Ca2LaYAg2Te6 (C2/m)

This crystal was derived from CaLaAgTe3 (Cmcm) by replacing 50% of the La by Y in an ordered pattern.

Method
We optimised the atoms and lattice with plane-wave r2SCAN in VASP, keeping the symmetry. We then ran the hybrid HSE06 (VASP) on the result. For comparison we relaxed it with PBEsol (VASP) and the machine-learned potential MACE-MPA-0.

Computing times, on virtual CPUs of a shared Intel Xeon server
Method | k-points | One run
r2SCAN (VASP) | 6×6×2 | 3.7 min on 8 CPUs
PBEsol (VASP) | 6×6×2 | 4.9 min on 2 CPUs
LAK (VASP) | 6×6×2 | 11 min on 4 CPUs
rMGGAC (VASP) | 6×6×2 | 36 min on 8 CPUs
r2SCANh (VASP) | 3×3×1 | 4.7 min on 8 CPUs
HSE06 (VASP) | 3×3×1 | 5.3 min on 8 CPUs
MACE-MPA-0 | n/a | under 1 s on 1 CPU
One run is the wall time to compute the 12-atom cell from scratch, at fixed geometry with those k-points, plus any analysis of its bands, orbitals and charges, which differs between methods.

Spin-orbit coupling is left out of the properties listed below, though the crystal holds Te.

Structure
The crystal is monoclinic (C2/m). Its primitive cell in fractional coordinates:
a, b, c = 7.633, 7.633, 11.63 Å; α, β, γ = 93.4°, 86.6°, 146.57°
Ca 0.2388 0.7612 0.2218
Ca 0.7612 0.2388 0.7782
Ag 0.5222 0.4778 0.2487
Ag 0.4778 0.5222 0.7513
Te 0.9021 0.0979 0.2492
Te 0.0979 0.9021 0.7508
Te 0.6425 0.3575 0.0504
Te 0.3575 0.6425 0.9496
Te 0.3502 0.6498 0.5859
Te 0.6498 0.3502 0.4141
Y 0 0 0
La 0 0 0.5

Ca has 7 Te at 3.27 to 3.51 Å; Y has 6 Te at 3.11 to 3.15 Å.

Properties
Property | r2SCAN | HSE06 | PBEsol | MACE-MPA-0
Band gap (eV) | 1.21 | 1.53 | 0.76 | n/a
Formation energy (eV/atom) | −1.384 | n/a | −1.174 | −1.208
Volume per atom (Å³) | 31.05 | n/a | 29.34 | 30.91
Bulk modulus (GPa) | 38 | n/a | 40 | 34
Harmonic-mean electron mass (m_e) | 0.701 | n/a | 0.777 | n/a
Harmonic-mean hole mass (m_e) | 0.50 | n/a | 0.35 | n/a
Shear modulus (GPa) | 18 | n/a | 19 | 15

In r2SCAN the gap is indirect; the valence edge is mainly Te p.

Stability
At 0 K, PBEsol finds no imaginary vibration at the zone centre.